Relaxed structures: BaAu3Bi3

One point defect at a time was put into BaAu3Bi3: Au vacancy; Bi vacancy; Ba-on-Bi antisite. The perfect cell has 28 atoms. Its lattice was held, and the atoms relaxed.

BaAu3Bi3 (P63/m), relaxed in r2SCAN:
{"group": "P6_3/m", "cell": {"a": 9.738, "c": 4.884}, "sites": [["Au", "6h", 0.0592, 0.5927, 0.75], ["Ba", "2c", "1/3", "2/3", 0.25], ["Bi", "6h", 0.0647, 0.2976, 0.75]]}

A neutral Au vacancy in BaAu3Bi3 (P63/m), 28-atom cell, relaxed in r2SCAN:
27
Lattice="0 0 -9.7674 -4.8692 -8.4337 0 -9.7384 0 0" pbc="T T T"
Bi -7.448 -7.928 -8.546
Bi -12.951 -6.504 -8.546
Au -7.477 -4.969 -8.546
Au -11.466 -4.029 -8.546
Ba -4.891 -2.708 -8.546
Bi -8.993 -2.499 -8.546
Bi -5.712 -5.887 -6.188
Ba -9.755 -5.684 -6.165
Au -4.181 -0.461 -6.2
Au -3.219 -4.488 -6.098
Au -7.22 -3.374 -6.105
Bi -1.727 -2.019 -6.109
Bi -7.03 -0.473 -6.105
Au -10.227 -7.959 -3.663
Bi -7.368 -7.828 -3.663
Bi -12.82 -6.599 -3.663
Au -7.519 -4.967 -3.663
Au -11.431 -4.051 -3.663
Ba -4.878 -2.814 -3.663
Bi -8.983 -2.493 -3.663
Ba -9.755 -5.684 -1.16
Au -3.219 -4.488 -1.227
Au -7.22 -3.374 -1.22
Bi -1.727 -2.019 -1.216
Bi -7.03 -0.473 -1.221
Bi -5.712 -5.887 -1.138
Au -4.181 -0.461 -1.126

A neutral Au vacancy in BaAu3Bi3 (P63/m), 28-atom cell, relaxed in PBEsol:
27
Lattice="0 0 -9.6057 -4.8114 -8.3335 0 -9.6227 0 0" pbc="T T T"
Bi -7.369 -7.87 -8.405
Bi -12.783 -6.448 -8.405
Au -7.344 -4.934 -8.405
Au -11.331 -3.928 -8.405
Ba -4.828 -2.691 -8.405
Bi -8.84 -2.434 -8.405
Bi -5.636 -5.877 -6.071
Ba -9.635 -5.606 -6.056
Au -4.169 -0.452 -6.073
Au -3.15 -4.459 -5.996
Au -7.148 -3.364 -6.007
Bi -1.69 -1.953 -6.013
Bi -7.014 -0.469 -6.016
Au -10.159 -7.856 -3.602
Bi -7.278 -7.785 -3.602
Bi -12.718 -6.472 -3.602
Au -7.374 -4.922 -3.602
Au -11.29 -3.925 -3.602
Ba -4.815 -2.774 -3.602
Bi -8.821 -2.412 -3.602
Au -3.15 -4.459 -1.209
Au -7.148 -3.364 -1.198
Bi -1.69 -1.953 -1.192
Bi -7.014 -0.469 -1.188
Bi -5.636 -5.877 -1.133
Ba -9.635 -5.606 -1.148
Au -4.169 -0.452 -1.131

A neutral Bi vacancy in BaAu3Bi3 (P63/m), 28-atom cell, relaxed in r2SCAN:
27
Lattice="0 0 -9.7674 -4.8692 -8.4337 0 -9.7384 0 0" pbc="T T T"
Au -10.183 -8.173 -8.546
Bi -7.3 -7.828 -8.546
Au -7.49 -4.925 -8.546
Au -11.565 -3.836 -8.546
Ba -4.881 -2.893 -8.546
Bi -8.942 -2.441 -8.546
Bi -7.09 -0.494 -6.314
Bi -5.748 -5.873 -6.156
Ba -9.781 -5.647 -6.166
Au -3.229 -4.55 -6.12
Au -7.183 -3.359 -6.07
Bi -1.74 -2.047 -6.081
Au -4.173 -0.504 -6.036
Au -10.381 -7.875 -3.663
Bi -7.459 -7.894 -3.663
Bi -12.857 -6.469 -3.663
Au -7.498 -5.009 -3.663
Au -11.399 -3.996 -3.663
Ba -4.872 -2.805 -3.663
Bi -8.913 -2.502 -3.663
Au -7.183 -3.359 -1.255
Au -4.173 -0.504 -1.29
Bi -5.748 -5.873 -1.169
Ba -9.781 -5.647 -1.16
Au -3.229 -4.55 -1.206
Bi -1.74 -2.047 -1.245
Bi -7.09 -0.494 -1.012

A neutral Bi vacancy in BaAu3Bi3 (P63/m), 28-atom cell, relaxed in PBEsol:
27
Lattice="0 0 -9.6057 -4.8114 -8.3335 0 -9.6227 0 0" pbc="T T T"
Au -10.148 -8.061 -8.405
Bi -7.239 -7.815 -8.405
Au -7.349 -4.904 -8.405
Au -11.423 -3.814 -8.405
Ba -4.819 -2.837 -8.405
Bi -8.836 -2.422 -8.405
Bi -7.065 -0.461 -6.16
Ba -9.659 -5.574 -6.059
Bi -5.662 -5.84 -6.046
Au -3.171 -4.496 -6.018
Au -7.124 -3.33 -5.982
Bi -1.687 -1.98 -5.972
Au -4.134 -0.469 -5.955
Au -10.267 -7.829 -3.602
Bi -7.324 -7.819 -3.602
Bi -12.741 -6.41 -3.602
Au -7.346 -4.939 -3.602
Au -11.265 -3.931 -3.602
Ba -4.799 -2.772 -3.602
Bi -8.789 -2.42 -3.602
Bi -5.662 -5.84 -1.158
Au -3.171 -4.496 -1.186
Au -7.124 -3.33 -1.223
Bi -1.687 -1.98 -1.232
Au -4.134 -0.469 -1.249
Ba -9.659 -5.574 -1.145
Bi -7.065 -0.461 -1.044

A neutral Ba-on-Bi antisite in BaAu3Bi3 (P63/m), 28-atom cell, relaxed in r2SCAN:
28
Lattice="0 0 -9.7674 -4.8692 -8.4337 0 -9.7384 0 0" pbc="T T T"
Au -10.352 -8.119 -8.546
Bi -7.447 -7.902 -8.546
Ba -13.62 -7.104 -8.546
Au -7.318 -5.009 -8.546
Au -11.541 -4.03 -8.546
Ba -4.825 -2.802 -8.546
Bi -8.969 -2.548 -8.546
Ba -9.735 -5.606 -6.161
Au -7.213 -3.317 -6.16
Au -3.193 -4.539 -6.132
Bi -1.672 -2.005 -6.07
Bi -6.97 -0.506 -6.096
Au -4.071 -0.44 -6.076
Bi -5.772 -5.758 -5.948
Au -10.257 -7.863 -3.663
Bi -7.371 -7.867 -3.663
Bi -12.792 -6.469 -3.663
Au -7.5 -4.86 -3.663
Au -11.433 -3.961 -3.663
Ba -4.841 -2.751 -3.663
Bi -8.99 -2.444 -3.663
Bi -5.772 -5.758 -1.378
Bi -1.672 -2.005 -1.255
Ba -9.735 -5.606 -1.164
Au -3.193 -4.539 -1.193
Au -7.213 -3.317 -1.166
Bi -6.97 -0.506 -1.23
Au -4.071 -0.44 -1.25

A neutral Ba-on-Bi antisite in BaAu3Bi3 (P63/m), 28-atom cell, relaxed in PBEsol:
28
Lattice="0 0 -9.6057 -4.8114 -8.3335 0 -9.6227 0 0" pbc="T T T"
Au -10.231 -8.003 -8.405
Bi -7.314 -7.837 -8.405
Ba -13.411 -6.95 -8.405
Au -7.207 -4.948 -8.405
Au -11.4 -3.935 -8.405
Ba -4.779 -2.76 -8.405
Bi -8.838 -2.468 -8.405
Ba -9.626 -5.539 -6.064
Au -3.147 -4.496 -6.02
Au -7.153 -3.302 -6.041
Bi -1.632 -1.96 -5.989
Bi -6.935 -0.498 -5.981
Au -4.043 -0.426 -5.98
Bi -5.709 -5.747 -5.849
Au -10.15 -7.792 -3.602
Bi -7.258 -7.815 -3.602
Bi -12.674 -6.398 -3.602
Au -7.401 -4.833 -3.602
Au -11.293 -3.884 -3.602
Ba -4.786 -2.732 -3.602
Bi -8.849 -2.38 -3.602
Bi -5.709 -5.747 -1.355
Au -3.147 -4.496 -1.184
Au -7.153 -3.302 -1.164
Bi -1.632 -1.96 -1.215
Bi -6.935 -0.498 -1.223
Au -4.043 -0.426 -1.224
Ba -9.626 -5.539 -1.141
